Relaxed structures: Ti3In

In Ti3In, one In atom in 6 was replaced by Zn or Ga. All runs used one cell of 24 atoms, in which the atoms and the lattice relaxed.

Ti3In (P63/mmc), relaxed in optPBE-vdW (VASP):
{"group": "P6_3/mmc", "cell": {"a": 5.917, "c": 4.8}, "sites": [["In", "2c", "1/3", "2/3", 0.25], ["Ti", "6h", 0.1644, 0.3288, 0.75]]}

Ti3In (P63/mmc), relaxed in r2SCAN+D3(BJ) (our DFT code):
{"group": "P6_3/mmc", "cell": {"a": 5.855, "c": 4.743}, "sites": [["In", "2c", "1/3", "2/3", 0.25], ["Ti", "6h", 0.1656, 0.3312, 0.75]]}

Ti3In (P63/mmc), relaxed in HSE12s (our DFT code):
{"group": "P6_3/mmc", "cell": {"a": 5.879, "c": 4.761}, "sites": [["In", "2c", "1/3", "2/3", 0.25], ["Ti", "6h", 0.1667, 0.3334, 0.75]]}

Zn substituting for In in Ti3In (P63/mmc), 1 in 6, relaxed in r2SCAN (our DFT code):
{"group": "R32", "cell": {"a": 10.153, "c": 14.268}, "sites": [["In", "6c", 0, 0, 0.1659], ["In", "9d", 0, 0.3329, 0], ["Ti", "9d", 0, 0.8288, 0], ["Ti", "9e", 0, 0.5016, 0.5], ["Ti", "18f", 0.0001, 0.8359, 0.6642], ["Ti", "18f", 0.0051, 0.5028, 0.1662], ["Zn", "3b", 0, 0, 0.5]]}

Zn substituting for In in Ti3In (P63/mmc), 1 in 6, relaxed in PBEsol (our DFT code):
{"group": "R32", "cell": {"a": 10.041, "c": 14.161}, "sites": [["In", "6c", 0, 0, 0.1655], ["In", "9d", 0, 0.3327, 0], ["Ti", "9d", 0, 0.8275, 0], ["Ti", "9e", 0, 0.5024, 0.5], ["Ti", "18f", 0.0001, 0.8355, 0.3357], ["Ti", "18f", 0.0054, 0.5035, 0.1661], ["Zn", "3b", 0, 0, 0.5]]}

Zn substituting for In in Ti3In (P63/mmc), 1 in 6, relaxed in optPBE-vdW (VASP):
{"group": "R32", "cell": {"a": 10.184, "c": 14.36}, "sites": [["In", "6c", 0, 0, 0.1654], ["In", "9d", 0, 0.3327, 0], ["Ti", "9d", 0, 0.8272, 0], ["Ti", "9e", 0, 0.5029, 0.5], ["Ti", "18f", 0, 0.8351, 0.3356], ["Ti", "18f", 0.0054, 0.5038, 0.1662], ["Zn", "3b", 0, 0, 0.5]]}

Zn substituting for In in Ti3In (P63/mmc), 1 in 6, relaxed in r2SCAN+D3(BJ) (our DFT code):
{"group": "R32", "cell": {"a": 10.078, "c": 14.178}, "sites": [["In", "6c", 0, 0, 0.3341], ["In", "9e", 0, 0.3328, 0.5], ["Ti", "9d", 0, 0.5015, 0], ["Ti", "9e", 0, 0.8286, 0.5], ["Ti", "18f", 0, 0.836, 0.8358], ["Ti", "18f", 0.0051, 0.5027, 0.6661], ["Zn", "3a", 0, 0, 0]]}

Zn substituting for In in Ti3In (P63/mmc), 1 in 6, relaxed in HSE12s (our DFT code):
{"group": "R32", "cell": {"a": 10.136, "c": 14.229}, "sites": [["In", "6c", 0, 0, 0.1664], ["In", "9d", 0, 0.3331, 0], ["Ti", "9d", 0, 0.8307, 0], ["Ti", "9e", 0, 0.4999, 0.5], ["Ti", "18f", 0.0002, 0.8364, 0.6644], ["Ti", "18f", 0.0039, 0.5012, 0.1662], ["Zn", "3b", 0, 0, 0.5]]}

Zn substituting for In in Ti3In (P63/mmc), 1 in 6, relaxed in HSE06 (our DFT code):
{"group": "R32", "cell": {"a": 10.137, "c": 14.228}, "sites": [["In", "6c", 0, 0, 0.1663], ["In", "9d", 0, 0.3332, 0], ["Ti", "9d", 0, 0.8308, 0], ["Ti", "9e", 0, 0.4997, 0.5], ["Ti", "18f", 0.0002, 0.8367, 0.6643], ["Ti", "18f", 0.004, 0.5011, 0.1662], ["Zn", "3b", 0, 0, 0.5]]}

Ga substituting for In in Ti3In (P63/mmc), 1 in 6, relaxed in r2SCAN (our DFT code):
{"group": "R32", "cell": {"a": 10.156, "c": 14.253}, "sites": [["Ga", "3a", 0, 0, 0], ["In", "6c", 0, 0, 0.3342], ["In", "9e", 0, 0.3324, 0.5], ["Ti", "9d", 0, 0.5018, 0], ["Ti", "9e", 0, 0.8287, 0.5], ["Ti", "18f", 0.0001, 0.8363, 0.8361], ["Ti", "18f", 0.006, 0.5036, 0.666]]}

Ga substituting for In in Ti3In (P63/mmc), 1 in 6, relaxed in PBEsol (our DFT code):
{"group": "R32", "cell": {"a": 10.046, "c": 14.153}, "sites": [["Ga", "3b", 0, 0, 0.5], ["In", "6c", 0, 0, 0.1656], ["In", "9d", 0, 0.3323, 0], ["Ti", "9d", 0, 0.8276, 0], ["Ti", "9e", 0, 0.5028, 0.5], ["Ti", "18f", 0.0002, 0.8359, 0.3361], ["Ti", "18f", 0.0063, 0.5044, 0.166]]}

Ga substituting for In in Ti3In (P63/mmc), 1 in 6, relaxed in optPBE-vdW (VASP):
{"group": "R32", "cell": {"a": 10.185, "c": 14.337}, "sites": [["Ga", "3a", 0, 0, 0], ["In", "6c", 0, 0, 0.3344], ["In", "9e", 0, 0.3324, 0.5], ["Ti", "9d", 0, 0.5033, 0], ["Ti", "9e", 0, 0.8271, 0.5], ["Ti", "18f", 0.0001, 0.8356, 0.8361], ["Ti", "18f", 0.0065, 0.5047, 0.666]]}

Ga substituting for In in Ti3In (P63/mmc), 1 in 6, relaxed in r2SCAN+D3(BJ) (our DFT code):
{"group": "R32", "cell": {"a": 10.083, "c": 14.162}, "sites": [["Ga", "3b", 0, 0, 0.5], ["In", "6c", 0, 0, 0.1659], ["In", "9d", 0, 0.3324, 0], ["Ti", "9d", 0, 0.829, 0], ["Ti", "9e", 0, 0.5016, 0.5], ["Ti", "18f", 0.0001, 0.8363, 0.336], ["Ti", "18f", 0.0059, 0.5034, 0.166]]}

Ga substituting for In in Ti3In (P63/mmc), 1 in 6, relaxed in HSE12s (our DFT code):
{"group": "R32", "cell": {"a": 10.131, "c": 14.213}, "sites": [["Ga", "3b", 0, 0, 0.5], ["In", "6c", 0, 0, 0.1662], ["In", "9d", 0, 0.3325, 0], ["Ti", "9d", 0, 0.8307, 0], ["Ti", "9e", 0, 0.5004, 0.5], ["Ti", "18f", 0.0001, 0.8368, 0.336], ["Ti", "18f", 0.0054, 0.5023, 0.1662]]}

Ga substituting for In in Ti3In (P63/mmc), 1 in 6, relaxed in HSE06 (our DFT code):
{"group": "R32", "cell": {"a": 10.134, "c": 14.21}, "sites": [["Ga", "3a", 0, 0, 0], ["In", "6c", 0, 0, 0.3338], ["In", "9e", 0, 0.3325, 0.5], ["Ti", "9d", 0, 0.5003, 0], ["Ti", "9e", 0, 0.8308, 0.5], ["Ti", "18f", 0.0001, 0.837, 0.836], ["Ti", "18f", 0.0053, 0.5021, 0.6661]]}
